Relaxed structures: NbMo3S4Se4

One point defect at a time was put into NbMo3S4Se4: S vacancy (site 1 of 4); Nb-on-Mo antisite (next to 3 S and 3 Se). The perfect cell has 24 atoms. Its lattice was held, and the atoms relaxed.

NbMo3S4Se4 (Pm), relaxed in r2SCAN+D3(BJ) (VASP):
{"group": "Pm", "cell": {"a": 5.673, "b": 3.278, "c": 12.603, "beta": 90.89}, "sites": [["Mo", "1a", 0.172, 0, 0.7492], ["Mo", "1b", 0.3373, 0.5, 0.2508], ["Mo", "1b", 0.6589, 0.5, 0.7498], ["Nb", "1a", 0.8304, 0, 0.2504], ["S", "1a", 0.1679, 0, 0.1319], ["S", "1b", 0.3283, 0.5, 0.6284], ["S", "1b", 0.3352, 0.5, 0.8707], ["S", "1b", 0.6684, 0.5, 0.3716], ["Se", "1a", 0.1773, 0, 0.3852], ["Se", "1a", 0.8272, 0, 0.6181], ["Se", "1a", 0.8381, 0, 0.8807], ["Se", "1b", 0.6589, 0.5, 0.1131]]}

NbMo3S4Se4 (Pm), relaxed in rev-vdW-DF2 (VASP):
{"group": "Pm", "cell": {"a": 5.667, "b": 3.275, "c": 12.604, "beta": 90.96}, "sites": [["Mo", "1a", 0.172, 0, 0.7491], ["Mo", "1b", 0.3363, 0.5, 0.2508], ["Mo", "1b", 0.6591, 0.5, 0.7497], ["Nb", "1a", 0.8316, 0, 0.2507], ["S", "1a", 0.1675, 0, 0.1304], ["S", "1b", 0.328, 0.5, 0.6272], ["S", "1b", 0.3356, 0.5, 0.8717], ["S", "1b", 0.6685, 0.5, 0.3729], ["Se", "1a", 0.1777, 0, 0.3871], ["Se", "1a", 0.8267, 0, 0.6164], ["Se", "1a", 0.8387, 0, 0.8823], ["Se", "1b", 0.6583, 0.5, 0.1118]]}

A neutral S vacancy (site 1 of 4) in NbMo3S4Se4 (Pm), 24-atom cell, relaxed in r2SCAN+D3(BJ) (VASP):
23
Lattice="-5.6732 3.278 0.0426 5.6732 3.278 -0.0426 0.1003 -3.278 -12.6023" pbc="T T T"
Se -4.649 0 -11.058
Se 1.024 0 -11.101
S -1.797 -1.639 -10.953
S -1.795 1.639 -10.959
Mo 2.029 1.639 -9.456
Mo -0.883 -0.001 -9.431
Mo -3.643 1.639 -9.42
Mo -0.883 3.279 -9.431
S -1.779 1.639 -7.905
S 3.893 1.639 -7.941
Se 1.061 -0.004 -7.793
Se 1.061 3.282 -7.793
Se -1.019 0.027 -4.84
Se -1.019 3.251 -4.84
S 1.905 1.639 -4.666
Nb 1.014 -0.1 -3.187
Mo -2.001 1.639 -3.158
Mo 3.802 1.639 -3.182
Nb 1.014 3.378 -3.187
S -0.934 3.24 -1.676
S 4.74 3.316 -1.719
Se 1.894 1.639 -1.49
Se 1.924 4.917 -1.371

A neutral S vacancy (site 1 of 4) in NbMo3S4Se4 (Pm), 24-atom cell, relaxed in rev-vdW-DF2 (VASP):
23
Lattice="-5.6669 3.275 0.0461 5.6669 3.275 -0.0461 0.1079 -3.275 -12.6034" pbc="T T T"
Se -4.644 0 -11.089
Se 1.023 0 -11.135
S -1.794 -1.638 -10.98
S -1.793 1.638 -10.985
Mo 2.028 1.638 -9.472
Mo -0.88 -0.001 -9.445
Mo -3.638 1.638 -9.431
Mo -0.88 3.276 -9.445
S -1.774 1.638 -7.903
S 3.892 1.638 -7.942
Se 1.062 -0.003 -7.786
Se 1.062 3.278 -7.786
Se -1.013 0.025 -4.847
Se -1.013 3.251 -4.847
S 1.908 1.638 -4.67
Nb 1.007 -0.087 -3.176
Mo 3.801 1.638 -3.165
Nb 1.007 3.362 -3.176
Mo -1.971 1.638 -3.137
S 4.745 3.311 -1.692
S -0.922 3.239 -1.646
Se 1.899 1.638 -1.461
Se 1.93 4.913 -1.356

A neutral Nb-on-Mo antisite (next to 3 S and 3 Se) in NbMo3S4Se4 (Pm), 24-atom cell, relaxed in r2SCAN+D3(BJ) (VASP):
24
Lattice="-5.6732 3.278 0.0426 5.6732 3.278 -0.0426 0.1003 -3.278 -12.6023" pbc="T T T"
Se -4.675 0.001 -11.06
Se 0.998 -0.001 -11.102
S -1.821 -1.639 -10.954
S -1.822 1.639 -10.955
Mo 2.002 1.639 -9.461
Mo -0.909 0 -9.432
Mo -3.671 1.639 -9.418
Mo -0.909 3.278 -9.432
S -1.807 1.639 -7.903
S 3.866 1.639 -7.946
Se 1.035 0.001 -7.796
Se 1.035 3.277 -7.796
Se -0.944 -0.008 -4.862
Se -0.944 3.286 -4.862
S -3.772 1.639 -4.729
S 1.92 1.639 -4.67
Nb 1 -0.06 -3.169
Mo 3.819 1.639 -3.182
Nb 1 3.338 -3.169
Nb -1.928 1.639 -3.149
S 4.76 3.267 -1.69
S -0.914 3.289 -1.647
Se 1.951 1.639 -1.47
Se 1.932 4.917 -1.376

A neutral Nb-on-Mo antisite (next to 3 S and 3 Se) in NbMo3S4Se4 (Pm), 24-atom cell, relaxed in rev-vdW-DF2 (VASP):
24
Lattice="-5.6669 3.275 0.0461 5.6669 3.275 -0.0461 0.1079 -3.275 -12.6034" pbc="T T T"
Se -4.663 0.001 -11.08
Se 1.004 -0.001 -11.126
S -1.811 -1.638 -10.971
S -1.812 1.638 -10.971
Mo 2.008 1.638 -9.465
Mo -0.898 0 -9.433
Mo -3.658 1.638 -9.418
Mo -0.898 3.275 -9.433
S -1.795 1.638 -7.889
S 3.871 1.638 -7.936
Se 1.044 0 -7.776
Se 1.044 3.275 -7.776
Se -0.946 -0.01 -4.888
Se -0.946 3.285 -4.888
S -3.769 1.638 -4.728
S 1.918 1.638 -4.689
Nb 0.987 -0.047 -3.171
Mo 3.816 1.638 -3.184
Nb 0.987 3.322 -3.171
Nb -1.909 1.638 -3.143
S 4.752 3.262 -1.668
S -0.914 3.288 -1.622
Se 1.951 1.638 -1.447
Se 1.931 4.913 -1.37
